Relaxed structures: RuC2

One point defect at a time was put into RuC2: C vacancy; Ru vacancy; O interstitial. The perfect cell has 24 atoms. Its lattice was held, and the atoms relaxed.

A neutral C vacancy in RuC2 (Pmmn), 24-atom cell, relaxed in r2SCAN (VASP):
23
Lattice="0 4.2681 5.3275 0 -4.2681 5.3275 5.0784 -4.2681 0" pbc="T T T"
C 3.786 -2.876 2.533
C 1.261 -1.425 2.529
C 1.252 -2.874 2.601
C 3.763 -1.447 2.599
C 0 -0.724 2.721
C 0 0.702 2.687
C 2.535 -3.575 2.837
C 2.519 -0.743 2.838
Ru 0 0.208 4.771
Ru 2.385 -4.199 4.903
Ru 2.693 0.069 4.903
Ru 3.738 -2.173 5.84
Ru 1.341 2.095 5.84
Ru 3.862 -6.031 5.9
Ru 1.216 -1.763 5.9
C 1.292 -2.876 7.86
C 3.827 -2.874 7.929
C 1.316 -1.447 7.926
C 3.817 -1.425 7.857
C 2.543 -3.575 8.165
C 2.56 -0.743 8.166
C 0 0.784 8.307
Ru 0 -0.786 9.424

A neutral C vacancy in RuC2 (Pmmn), 24-atom cell, relaxed in PBEsol (VASP):
23
Lattice="0 4.3206 5.0436 0 -4.3206 5.0436 5.0927 -4.3206 0" pbc="T T T"
C 1.262 -2.865 2.438
C 3.799 -2.888 2.425
C 1.27 -1.406 2.358
C 3.78 -1.448 2.489
C 0 -0.704 2.602
C 0 0.736 2.576
C 2.536 -3.59 2.692
C 2.532 -0.722 2.69
Ru 0 0.062 4.592
Ru 2.435 -4.311 4.698
Ru 2.658 0.009 4.698
Ru 3.856 -6.245 5.53
Ru 3.773 -2.222 5.453
Ru 1.237 -1.924 5.53
Ru 1.319 2.099 5.453
C 3.823 -1.406 7.401
C 1.294 -2.888 7.469
C 3.83 -2.865 7.482
C 1.312 -1.448 7.533
C 2.557 -3.59 7.735
C 2.561 -0.722 7.734
C 0 0.853 7.83
Ru 0 -0.671 8.962

A neutral Ru vacancy in RuC2 (Pmmn), 24-atom cell, relaxed in r2SCAN (VASP):
{"group": "Fmm2", "cell": {"a": 8.536, "b": 10.157, "c": 10.655}, "sites": [["C", "8d", 0.0831, 0, 0.7645], ["C", "8d", 0.0841, 0, 0.229], ["C", "16e", 0.0843, 0.2487, 0.7335], ["C", "16e", 0.1648, 0.1247, 0.2611], ["C", "16e", 0.1664, 0.1249, 0.7641], ["Ru", "4a", 0, 0, 0.036], ["Ru", "8c", 0, 0.2492, 0.5401], ["Ru", "16e", 0.2299, 0.1184, 0.4568]]}

A neutral Ru vacancy in RuC2 (Pmmn), 24-atom cell, relaxed in PBEsol (VASP):
{"group": "Fmm2", "cell": {"a": 8.641, "b": 10.185, "c": 10.087}, "sites": [["C", "8d", 0.0823, 0, 0.2296], ["C", "8d", 0.0834, 0, 0.775], ["C", "16e", 0.0843, 0.2488, 0.2678], ["C", "16e", 0.1642, 0.1241, 0.7392], ["C", "16e", 0.1669, 0.1253, 0.2337], ["Ru", "4a", 0, 0, 0.9808], ["Ru", "8c", 0, 0.2491, 0.9666], ["Ru", "16e", 0.2319, 0.1194, 0.5372]]}

A neutral O interstitial in RuC2 (Pmmn), 24-atom cell, relaxed in r2SCAN (VASP):
{"group": "Fmm2", "cell": {"a": 8.536, "b": 10.157, "c": 10.655}, "sites": [["C", "8d", 0.1669, 0, 0.3892], ["C", "8d", 0.1671, 0, 0.8679], ["C", "16e", 0.0839, 0.126, 0.3665], ["C", "16e", 0.0851, 0.1249, 0.8536], ["C", "16e", 0.1657, 0.2484, 0.8895], ["O", "4a", 0, 0, 0.0538], ["Ru", "8b", 0.25, 0.25, 0.0805], ["Ru", "8c", 0, 0.1258, 0.6637], ["Ru", "8c", 0, 0.1333, 0.1775], ["Ru", "8d", 0.2416, 0, 0.5837]]}

A neutral O interstitial in RuC2 (Pmmn), 24-atom cell, relaxed in PBEsol (VASP):
{"group": "Fmm2", "cell": {"a": 8.641, "b": 10.185, "c": 10.087}, "sites": [["C", "8d", 0.1717, 0, 0.8516], ["C", "8d", 0.1718, 0, 0.4107], ["C", "16e", 0.0842, 0.1252, 0.8736], ["C", "16e", 0.0848, 0.1255, 0.4063], ["C", "16e", 0.1657, 0.2471, 0.3596], ["O", "4a", 0, 0, 0.2064], ["Ru", "8b", 0.25, 0.25, 0.1641], ["Ru", "8c", 0, 0.1295, 0.6001], ["Ru", "8c", 0, 0.1308, 0.0728], ["Ru", "8d", 0.2492, 0, 0.6349]]}
